Relaxed structures: LaYHf2O7

One point defect at a time was put into LaYHf2O7: O vacancy (site 3 of 4); Hf-on-La antisite. The perfect cell has 44 atoms. Its lattice was held, and the atoms relaxed.

LaYHf2O7 (Imma), relaxed in PBEsol (Quantum ESPRESSO):
{"group": "Imma", "cell": {"a": 7.464, "b": 7.465, "c": 10.576}, "sites": [["Hf", "4b", 0, 0, 0.5], ["Hf", "4c", 0.25, 0.25, 0.25], ["La", "4d", 0.25, 0.25, 0.75], ["O", "4e", 0, 0.25, 0.1658], ["O", "4e", 0, 0.25, 0.5842], ["O", "4e", 0, 0.25, 0.8868], ["O", "16j", 0.2122, 0.0416, 0.3769], ["Y", "4a", 0, 0, 0]]}

A neutral O vacancy (site 3 of 4) in LaYHf2O7 (Imma), 44-atom cell, relaxed in PBEsol (Quantum ESPRESSO):
{"group": "Pmm2", "cell": {"a": 7.464, "b": 7.465, "c": 10.576}, "sites": [["Hf", "2e", 0.2513, 0, 0.2608], ["Hf", "2f", 0.2514, 0.5, 0.7441], ["Hf", "2g", 0, 0.2404, 0.4898], ["Hf", "2h", 0.5, 0.2462, 0.0038], ["La", "2e", 0.249, 0, 0.7485], ["La", "2f", 0.2486, 0.5, 0.2515], ["O", "1a", 0, 0, 0.5869], ["O", "1a", 0, 0, 0.8916], ["O", "1b", 0, 0.5, 0.1094], ["O", "1b", 0, 0.5, 0.4112], ["O", "1b", 0, 0.5, 0.8358], ["O", "1c", 0.5, 0, 0.343], ["O", "1c", 0.5, 0, 0.6161], ["O", "1c", 0.5, 0, 0.9177], ["O", "1d", 0.5, 0.5, 0.0883], ["O", "1d", 0.5, 0.5, 0.3846], ["O", "1d", 0.5, 0.5, 0.6609], ["O", "4i", 0.2026, 0.2908, 0.6249], ["O", "4i", 0.2338, 0.2213, 0.3813], ["O", "4i", 0.2743, 0.1952, 0.1229], ["O", "4i", 0.2917, 0.2962, 0.8783], ["Y", "2g", 0, 0.2683, 0.9827], ["Y", "2h", 0.5, 0.2522, 0.4983]]}

A neutral Hf-on-La antisite in LaYHf2O7 (Imma), 44-atom cell, spin-polarized, relaxed in PBEsol (Quantum ESPRESSO):
{"group": "P2/m", "cell": {"a": 7.464, "b": 7.465, "c": 10.576, "beta": 90.0}, "sites": [["Hf", "1a", 0, 0, 0], ["Hf", "1d", 0.5, 0, 0], ["Hf", "1e", 0.5, 0.5, 0], ["Hf", "1f", 0, 0.5, 0.5], ["Hf", "1h", 0.5, 0.5, 0.5], ["Hf", "4o", 0.252, 0.2488, 0.7568], ["La", "1b", 0, 0.5, 0], ["La", "1c", 0, 0, 0.5], ["La", "1g", 0.5, 0, 0.5], ["O", "2m", 0.2504, 0, 0.3618], ["O", "2m", 0.2519, 0, 0.09], ["O", "2m", 0.2572, 0, 0.6736], ["O", "2n", 0.2495, 0.5, 0.4084], ["O", "2n", 0.2691, 0.5, 0.8525], ["O", "2n", 0.2767, 0.5, 0.1202], ["O", "4o", 0.0282, 0.2159, 0.8727], ["O", "4o", 0.0552, 0.2943, 0.6249], ["O", "4o", 0.4617, 0.2921, 0.6289], ["O", "4o", 0.4754, 0.2293, 0.8811], ["Y", "4o", 0.2633, 0.25, 0.2437]]}
